Relaxed structures: InAl3N4

One point defect at a time was put into InAl3N4: N vacancy (site 1 of 4); N vacancy (site 2 of 4); Al vacancy (site 1 of 3). The perfect cell has 32 atoms. Its lattice was held, and the atoms relaxed.

A neutral N vacancy (site 1 of 4) in InAl3N4 (P3m1), 32-atom cell, spin-polarized, relaxed in PBEsol (Quantum ESPRESSO):
{"group": "P3m1", "cell": {"a": 6.412, "c": 10.458}, "sites": [["Al", "1a", 0, 0, 0.2716], ["Al", "1a", 0, 0, 0.7373], ["Al", "1b", "1/3", "2/3", 0.5009], ["Al", "3d", 0.0013, 0.5006, 0.7356], ["Al", "3d", 0.0014, 0.5007, 0.2646], ["Al", "3d", 0.3388, 0.1694, 0.4992], ["In", "1b", "1/3", "2/3", 0.0016], ["In", "3d", 0.3347, 0.1673, 0.0039], ["N", "1a", 0, 0, 0.9161], ["N", "1b", "1/3", "2/3", 0.2117], ["N", "1b", "1/3", "2/3", 0.6807], ["N", "3d", 0.0016, 0.5008, 0.4457], ["N", "3d", 0.3315, 0.1657, 0.2158], ["N", "3d", 0.3315, 0.1658, 0.6794], ["N", "3d", 0.5003, 0.0005, 0.9137]]}

A neutral N vacancy (site 2 of 4) in InAl3N4 (P3m1), 32-atom cell, spin-polarized, relaxed in PBEsol (Quantum ESPRESSO):
{"group": "P3m1", "cell": {"a": 6.412, "c": 10.458}, "sites": [["Al", "1a", 0, 0, 0.4994], ["Al", "1c", "2/3", "1/3", 0.2647], ["Al", "1c", "2/3", "1/3", 0.7361], ["Al", "3d", 0.1651, 0.3303, 0.7386], ["Al", "3d", 0.1721, 0.3442, 0.2626], ["Al", "3d", 0.5004, 0.0009, 0.5011], ["In", "1a", 0, 0, 0.0266], ["In", "3d", 0.001, 0.5005, 0.9995], ["N", "1a", 0, 0, 0.6791], ["N", "1c", "2/3", "1/3", 0.446], ["N", "1c", "2/3", "1/3", 0.9142], ["N", "3d", 0.0011, 0.5006, 0.6817], ["N", "3d", 0.1612, 0.3224, 0.9176], ["N", "3d", 0.1664, 0.3327, 0.4431], ["N", "3d", 0.5011, 0.0022, 0.2097]]}

A neutral Al vacancy (site 1 of 3) in InAl3N4 (P3m1), 32-atom cell, spin-polarized, relaxed in PBEsol (Quantum ESPRESSO):
{"group": "P3m1", "cell": {"a": 6.412, "c": 10.458}, "sites": [["Al", "1a", 0, 0, 0.731], ["Al", "1b", "1/3", "2/3", 0.5017], ["Al", "3d", 0.0002, 0.5001, 0.7346], ["Al", "3d", 0.004, 0.502, 0.267], ["Al", "3d", 0.3342, 0.1671, 0.4987], ["In", "1b", "1/3", "2/3", 0.004], ["In", "3d", 0.3319, 0.1659, 0.0058], ["N", "1a", 0, 0, 0.4658], ["N", "1a", 0, 0, 0.9137], ["N", "1b", "1/3", "2/3", 0.2111], ["N", "1b", "1/3", "2/3", 0.6823], ["N", "3d", 0.0014, 0.5007, 0.4473], ["N", "3d", 0.3352, 0.1676, 0.682], ["N", "3d", 0.3729, 0.1864, 0.205], ["N", "3d", 0.5002, 0.0003, 0.9146]]}
